Relaxed structures: CaF2

The amount of O in strained CaF2 was varied, by putting it in place of one F atom in cells of 24, 12 and 6 atoms. In each cell the atoms and the lattice normal to the strained plane relaxed.

CaF2 (I4/mmm), under -2% of biaxial strain in the (001) plane, relaxed in PBEsol (VASP):
{"group": "I4/mmm", "cell": {"a": 3.76, "c": 5.493}, "sites": [["Ca", "2a", 0, 0, 0], ["F", "4d", 0, 0.5, 0.25]]}

O substituting for F in CaF2 (I4/mmm), under -2% of biaxial strain in the (001) plane, 6.25% O, spin-polarized, relaxed in PBEsol (VASP):
{"group": "I-4m2", "cell": {"a": 7.521, "c": 11.068}, "sites": [["Ca", "8i", 0, 0.2484, 0.8741], ["Ca", "8i", 0, 0.2512, 0.378], ["F", "2a", 0, 0, 0], ["F", "2b", 0, 0, 0.5], ["F", "2d", 0, 0.5, 0.75], ["F", "4e", 0, 0, 0.2517], ["F", "4f", 0, 0.5, 0.5054], ["F", "8g", 0.249, 0.249, 0], ["F", "8h", 0.2481, 0.2519, 0.25], ["O", "2c", 0, 0.5, 0.25]]}

O substituting for F in CaF2 (I4/mmm), under -2% of biaxial strain in the (001) plane, 12.5% O, spin-polarized, relaxed in PBEsol (VASP):
{"group": "I-42m", "cell": {"a": 5.318, "c": 11.159}, "sites": [["Ca", "8i", 0.249, 0.249, 0.3729], ["F", "2b", 0, 0, 0.5], ["F", "4c", 0, 0.5, 0], ["F", "4d", 0, 0.5, 0.25], ["F", "4e", 0, 0, 0.2526], ["O", "2a", 0, 0, 0]]}

O substituting for F in CaF2 (I4/mmm), under -2% of biaxial strain in the (001) plane, 25% O, spin-polarized, relaxed in PBEsol (VASP):
6
Lattice="0 3.7603 0 -3.7603 0 0 0 0 5.6693" pbc="T T T"
Ca 0 0 0.049
F -1.88 0 1.417
F 0 1.88 1.417
Ca -1.88 1.88 2.786
O -1.88 0 4.252
F 0 1.88 4.252
